Computed properties of ScNi2B2 (C2/c)

ScNi2B2 was built from YNi2B2 (C2/c) by replacing Y by Sc.

Structure relaxed by r2SCAN in our DFT code. Relaxed separately: PBEsol (our DFT code).

Computing times, on virtual CPUs of a shared AMD EPYC server
Method | k-points | One run
r2SCAN (our DFT code) | 7×7×6 | 70 s on 1 CPU
PBEsol (our DFT code) | 7×7×6 | 40 s on 1 CPU
r2SCAN+rVV10 (our DFT code) | 7×7×6 | 47 s on 1 CPU
HSE06 (our DFT code) | 7×7×6 | 50 s on 6 CPUs
One run is the wall time to compute the 10-atom cell from scratch, at fixed geometry with those k-points, plus any analysis of its bands, orbitals and charges, which differs between methods.

The properties listed below are for a state with no moment on Ni. The resistivity is only the part that phonons cause in a perfect, ordered crystal, by the Boltzmann equation with harmonic phonons and no thermal expansion. In tests, half of 74 compounds measured 1.1 to 2 times r2SCAN's value, or 1.2 to 2.1 times PBEsol's, in part from their defects. A quarter measured more, carbides often several times as much, and a few about a third less than was computed. With a mean free path under about 3 nm a real metal's resistivity begins to saturate. That is left out, and may be why PBEsol puts titanium's and vanadium's about 25% high. Vanadium's is 60% high in r2SCAN, which makes its coupling too strong. The mean over directions is the inverse of the mean conductivity, and is near a polycrystal's value.

Monoclinic, C2/c (No. 15), with a = 8.218 Å, b = 4.853 Å, c = 6.838 Å, β = 126.3°
B 8f (0.100, 0.419, 0.018)
Ni 8f (0.321, 0.154, 0.202)
Sc 4e (0, 0.132, 1/4)

Formation energy (eV/atom): r2SCAN gives −0.586, PBEsol gives −0.584
Volume per atom (Å³): r2SCAN gives 10.99, PBEsol gives 10.82
Resistivity from phonons at 300 K (mean over directions), in μΩ cm: r2SCAN gives 84.7, PBEsol gives 83.1
Bulk modulus (GPa): PBEsol gives 168

It has no band gap in r2SCAN, and the states at the Fermi level are mainly Ni d and Sc d. It has none in HSE06 either. LDA in the program GPAW has no result, as it didn't converge within the allowed steps.

At 0 K, r2SCAN finds no imaginary vibration in a supercell of 80 atoms.